Trigonal Hf3Mo3Al2 from first principles

Hf3Mo3Al2 was modelled from V3Al (Pm-3n) by replacing V by Hf, then replacing 50% of the Hf by Mo in an ordered pattern.

Our DFT code relaxed the cell in r2SCAN, with our DFT code's soft PAW datasets, plane waves to 500 eV, Gaussian smearing of 0.1 eV. A copy was also relaxed with the hybrid HSE06 (our DFT code), PBEsol (our DFT code) and the machine-learned potential PET-OMAD-S.

Computing times, on virtual CPUs of a shared AMD EPYC server
Method | k-points | One run
r2SCAN (our DFT code) | 7×7×7 | 88 s on 1 CPU
r2SCAN (VASP) | 7×7×7 | not given
PBEsol (our DFT code) | 7×7×7 | 54 s on 1 CPU
MS-PBEl (VASP) | 7×7×7 | not given
SCAN (VASP) | 7×7×7 | not given
HSE06 (our DFT code) | 6×6×6 | 96 s on 6 CPUs
PET-OMAD-S | n/a | under 1 s on 1 CPU
One run is the wall time to compute the 8-atom cell from scratch, at fixed geometry with those k-points, plus any analysis of its bands, orbitals and charges, which differs between methods.

r2SCAN: This metal's shear constants change too much with the k-mesh or smearing to give. HSE06 tends to make a metal's bands too wide and its moments too large, so a GGA is often nearer to measurement. The density of states is a broadened average over interpolated bands, and can be 20% or more from the value at the Fermi level itself.

data_Hf3Mo3Al2
_symmetry_space_group_name_H-M 'R32'
_symmetry_Int_Tables_number 155
_cell_length_a 7.372
_cell_length_b 7.372
_cell_length_c 8.98
_cell_angle_alpha 90
_cell_angle_beta 90
_cell_angle_gamma 120
loop_
_atom_site_label
_atom_site_fract_x
_atom_site_fract_y
_atom_site_fract_z
Al1 0 0 0.2591
Mo1 0 0.255 0.5
Hf1 0 0.7379 0

At 0 K, PBEsol finds no imaginary vibration at the zone centre, though HSE06 finds it unstable, with imaginary vibration at the zone centre (down to 45i cm⁻¹).

Property | r2SCAN | HSE06 | PBEsol | PET-OMAD-S
Formation energy (eV/atom) | −0.163 | −0.121 | −0.144 | −0.172
Volume per atom (Å³) | 17.61 | 17.67 | 17.22 | 17.18
Bulk modulus (GPa) | 155 | n/a | 159 | 150
Density of states within 0.4 eV of E_F (states/eV per atom) | 0.96 | 0.68 | 1.04 | n/a

It has no band gap in r2SCAN, and the states at the Fermi level are mainly Mo d and Hf d. It has none in HSE06 either.